Orthorhombic GaSBr from first principles

The starting structure is a calculated one from the Alexandria database (agm005624970).

How was it computed?
Structure relaxed by r2SCAN+D3(BJ) in our DFT code. Relaxed separately: the hybrid HSE06+D3 (VASP) and rVV10 (our DFT code).

Computing times, on virtual CPUs of a shared AMD EPYC server
Method | k-points | One run
r2SCAN+D3(BJ) (our DFT code) | 7×4×5 | 43 s on 1 CPU
r2SCAN+D3(BJ) (VASP) | 7×4×5 | not given
rVV10 (our DFT code) | 7×4×5 | 22 s on 1 CPU
SCAN (VASP) | 7×4×5 | not given
TASK (VASP) | 7×4×5 | not given
HSE06+D3 (VASP) | 4×2×3 | not given
HISS+SOC (our DFT code) | 4×2×3 | 2.3 min on 2 CPUs
One run is the wall time to compute the 6-atom cell from scratch, at fixed geometry with those k-points, plus any analysis of its bands, orbitals and charges, which differs between methods. Semilocal runs correct the energies, forces and stresses of HSE06+D3 (VASP) and HISS+SOC (our DFT code) for a coarse k-mesh, and a single run's time leaves them out.

The formation energy's elemental references include the Br2 molecule and the S8 molecule. HSE06+D3 (VASP): In tests on layered crystals, this functional mostly had a layer's own lattice within 1%, but put the layers 2 to 3% too far apart. The HSE06+D3 k-mesh is coarse, which can put its gap about 0.05 eV off.

Where are the atoms?
The crystal is orthorhombic (Pmn21). Its primitive cell in JSON:
{"lattice_angstrom": [[3.6931, 0.0, 0.0], [0.0, 7.8632, 0.0], [0.0, 0.0, 5.2774]], "species": ["S", "S", "Ga", "Ga", "Br", "Br"], "fractional": [[0.0, 0.874, 0.7705], [0.5, 0.126, 0.2705], [0.0, 0.1213, 0.0053], [0.5, 0.8787, 0.5053], [0.0, 0.3644, 0.7718], [0.5, 0.6356, 0.2718]]}

What does the calculation predict?
Property | Method and value
Band gap (eV) | r2SCAN+D3(BJ) gives 2.65, HSE06+D3 gives 3.40, rVV10 gives 1.67
Formation energy (eV/atom) | r2SCAN+D3(BJ) gives −1.026, rVV10 gives −0.935
Volume per atom (Å³) | r2SCAN+D3(BJ) gives 25.54, HSE06+D3 gives 26.58, rVV10 gives 25.83
Bulk modulus (GPa) | rVV10 gives 23

In r2SCAN+D3(BJ) the gap is nearly direct; the valence edge is mainly Br p. Local-orbital LDA in the program SIESTA disagrees on the volume per atom, giving 23.57 Å³.

What is known of its stability?
At 0 K, rVV10 finds no imaginary vibration at the zone centre.